Relaxed structures: ZrRu2Si

Hydrostatic pressure was applied to ZrRu2Si. The atoms and the lattice relaxed at each pressure.

ZrRu2Si (Fm-3m), relaxed in r2SCAN (VASP):
{"group": "Fm-3m", "cell": {"a": 6.18}, "sites": [["Ru", "8c", 0.25, 0.25, 0.25], ["Si", "4b", 0, 0, 0.5], ["Zr", "4a", 0, 0, 0]]}

ZrRu2Si (Fm-3m), relaxed in PBEsol (VASP):
{"group": "Fm-3m", "cell": {"a": 6.148}, "sites": [["Ru", "8c", 0.25, 0.25, 0.25], ["Si", "4b", 0, 0, 0.5], ["Zr", "4a", 0, 0, 0]]}

ZrRu2Si (Fm-3m), relaxed in AM05 (Quantum ESPRESSO):
{"group": "Fm-3m", "cell": {"a": 6.14}, "sites": [["Ru", "8c", 0.25, 0.25, 0.25], ["Si", "4b", 0, 0, 0.5], ["Zr", "4a", 0, 0, 0]]}

ZrRu2Si (Fm-3m), at 1.5 GPa, relaxed in r2SCAN (VASP):
{"group": "Fm-3m", "cell": {"a": 6.167}, "sites": [["Ru", "8c", 0.25, 0.25, 0.25], ["Si", "4b", 0, 0, 0.5], ["Zr", "4a", 0, 0, 0]]}

ZrRu2Si (Fm-3m), at 1.5 GPa, relaxed in PBEsol (VASP):
{"group": "Fm-3m", "cell": {"a": 6.135}, "sites": [["Ru", "8c", 0.25, 0.25, 0.25], ["Si", "4b", 0, 0, 0.5], ["Zr", "4a", 0, 0, 0]]}

ZrRu2Si (Fm-3m), at 1.5 GPa, relaxed in AM05 (Quantum ESPRESSO):
{"group": "Fm-3m", "cell": {"a": 6.127}, "sites": [["Ru", "8c", 0.25, 0.25, 0.25], ["Si", "4b", 0, 0, 0.5], ["Zr", "4a", 0, 0, 0]]}

ZrRu2Si (Fm-3m), at 3 GPa, relaxed in r2SCAN (VASP):
{"group": "Fm-3m", "cell": {"a": 6.155}, "sites": [["Ru", "8c", 0.25, 0.25, 0.25], ["Si", "4b", 0, 0, 0.5], ["Zr", "4a", 0, 0, 0]]}

ZrRu2Si (Fm-3m), at 3 GPa, relaxed in PBEsol (VASP):
{"group": "Fm-3m", "cell": {"a": 6.123}, "sites": [["Ru", "8c", 0.25, 0.25, 0.25], ["Si", "4b", 0, 0, 0.5], ["Zr", "4a", 0, 0, 0]]}

ZrRu2Si (Fm-3m), at 3 GPa, relaxed in AM05 (Quantum ESPRESSO):
{"group": "Fm-3m", "cell": {"a": 6.115}, "sites": [["Ru", "8c", 0.25, 0.25, 0.25], ["Si", "4b", 0, 0, 0.5], ["Zr", "4a", 0, 0, 0]]}

ZrRu2Si (Fm-3m), at 6 GPa, relaxed in r2SCAN (VASP):
{"group": "Fm-3m", "cell": {"a": 6.131}, "sites": [["Ru", "8c", 0.25, 0.25, 0.25], ["Si", "4b", 0, 0, 0.5], ["Zr", "4a", 0, 0, 0]]}

ZrRu2Si (Fm-3m), at 6 GPa, relaxed in PBEsol (VASP):
{"group": "Fm-3m", "cell": {"a": 6.099}, "sites": [["Ru", "8c", 0.25, 0.25, 0.25], ["Si", "4b", 0, 0, 0.5], ["Zr", "4a", 0, 0, 0]]}

ZrRu2Si (Fm-3m), at 6 GPa, relaxed in AM05 (Quantum ESPRESSO):
{"group": "Fm-3m", "cell": {"a": 6.092}, "sites": [["Ru", "8c", 0.25, 0.25, 0.25], ["Si", "4b", 0, 0, 0.5], ["Zr", "4a", 0, 0, 0]]}
